Ti2FeIr2PtAl2 (P-4m2)

This crystal was built from Ti2FeIr2PdAl2 (P-4m2) by replacing Pd by Pt.

How was it computed?
Structure relaxed by r2SCAN in our DFT code. Also run on that structure: PBEsol+SOC (VASP). Relaxed separately: the hybrid HSE06 (our DFT code) and PBEsol (our DFT code).

Computing times, on virtual CPUs of a shared AMD EPYC server
Method | k-points | One run
r2SCAN (our DFT code) | 9×9×6 | 2.5 min on 1 CPU
r2SCAN (VASP) | 9×9×6 | not given
PBEsol (our DFT code) | 9×9×6 | 90 s on 1 CPU
PBEsol+SOC (VASP) | 9×9×6 | not given
LAK (VASP) | 9×9×6 | not given
HSE06 (our DFT code) | 7×7×5 | 70 s on 8 CPUs
HSEsol (our DFT code) | 7×7×5 | 67 s on 8 CPUs
PBEsol+DMFT (w2dynamics) | 10×10×6 | not given
One run is the wall time to compute the 8-atom cell from scratch, at fixed geometry with those k-points, plus any analysis of its bands, orbitals and charges, which differs between methods. DMFT's k-points and times are for primitive cells, which can have fewer atoms, and one run covers its bands and all the iterations of its loop.

r2SCAN tends to overstate a metal's moments. HSE06 tends to make a metal's bands too wide and its moments too large, so a GGA is often nearer to measurement. The density of states is a broadened average over interpolated bands, and can be 20% or more from the value at the Fermi level itself. The spins were started parallel, and another order may lie lower.

Where are the atoms?
{"space_group": "P-4m2 (No. 115)", "abc_angstrom": [4.121, 4.121, 6.589], "angles": [90, 90, 90], "sites": [["Al", "2g", 0.5, 0, 0.2432], ["Ti", "2g", 0, 0.5, 0.2333], ["Fe", "1a", 0, 0, 0], ["Pt", "1c", 0.5, 0.5, 0.5], ["Ir", "1b", 0.5, 0.5, 0], ["Ir", "1d", 0, 0, 0.5]]}

What is known of its stability?
At 0 K, r2SCAN finds no imaginary vibration at the zone centre.

What does the calculation predict?
Property | r2SCAN | HSE06 | PBEsol | PBEsol+SOC
Formation energy (eV/atom) | −0.912 | −0.965 | −0.874 | n/a
Spin moment per atom (μB) | 0.11 | 0.10 | 0.02 | 0.05
Volume per atom (Å³) | 13.99 | 13.87 | 13.73 | n/a
Bulk modulus (GPa) | n/a | 160 | 230 | n/a
Density of states at E_F (states/eV per atom) | 0.32 | 0.19 | 0.32 | 0.43
Shear modulus (GPa) | n/a | 107 | 116 | n/a
Debye temperature from elasticity (K) | n/a | 414 | 433 | n/a
Highest phonon at Γ (cm⁻¹) | 365 | n/a | 373 | n/a

It has no band gap in r2SCAN. It has none in HSE06 or HSEsol either. r2SCAN-L in the program VASP has no result, as it failed a test of convergence. Dynamical mean-field theory (PBEsol+DMFT in w2dynamics; U = 6.6 eV and J = 0.82 eV on Fe d; U = 3.7 eV and J = 0.57 eV on Ti d) describes the paramagnet at 600 K. Such results depend on U and J. The paramagnet is a Fermi liquid. It has a mass enhancement of 1.5 and no large unscreened d moment.